Cubic Pt3RhAl4 from first principles

Pt3RhAl4 was derived from RhAl (Pm-3m) by replacing 75% of the Rh by Pt in an ordered pattern.

Method
We optimised the atoms and lattice with plane-wave r2SCAN in VASP, keeping the symmetry. We then ran the hybrid HSE06 (VASP) and RPA@r2SCAN (VASP) on the result. For comparison we relaxed it with the machine-learned potential MACE-MPA-0.

Computing times, on virtual CPUs of a shared Intel Xeon server
Method | k-points | One run
r2SCAN (VASP) | 9×9×9 | not given
r2SCAN (GPAW) | 9×9×9 | 2.2 min on 4 CPUs
SCAN (VASP) | 9×9×9 | not given
HSE06 (VASP) | 8×8×8 | not given
RPA@r2SCAN (VASP) | n/a | not given
MACE-MPA-0 | n/a | under 1 s on 1 CPU
One run is the wall time to compute the 8-atom cell from scratch, at fixed geometry with those k-points, plus any analysis of its bands, orbitals and charges, which differs between methods. HSE06 (VASP) takes its exact exchange from every second k-point along each axis. The RPA's time for a cell covers about twenty starts of its program, on the primitive cell and several k-meshes, which count as one run.

A machine-learned potential finds that this structure, once disturbed, distorts and gains at least 10 meV per atom. The RPA's numerical error is about 5 meV per atom in a crystal with a clear gap and 15 in one without, or at times three times that, so it doesn't resolve smaller differences. HSE06 tends to make a metal's bands too wide and its moments too large, so a GGA is often nearer to measurement. The density of states is a broadened average over interpolated bands, and can be 20% or more from the value at the Fermi level itself.

Structure
data_Pt3RhAl4
_symmetry_space_group_name_H-M 'Im-3m'
_symmetry_Int_Tables_number 229
_cell_length_a 6.09
_cell_length_b 6.09
_cell_length_c 6.09
_cell_angle_alpha 90
_cell_angle_beta 90
_cell_angle_gamma 90
loop_
_atom_site_label
_atom_site_fract_x
_atom_site_fract_y
_atom_site_fract_z
Al1 0.25 0.25 0.25
Pt1 0 0 0.5
Rh1 0 0 0

Stability
At 0 K, r2SCAN finds it unstable against strain.

Properties
Formation energy (eV/atom): r2SCAN gives −1.027, RPA@r2SCAN gives −0.968, MACE-MPA-0 gives −0.965
Volume per atom (Å³): r2SCAN gives 14.12, MACE-MPA-0 gives 14.35
Density of states within 0.4 eV of E_F (states/eV per atom): r2SCAN gives 0.43, HSE06 gives 0.36

It has no band gap in r2SCAN, and the states at the Fermi level are mainly Pt d and Rh d. It has none in HSE06 either.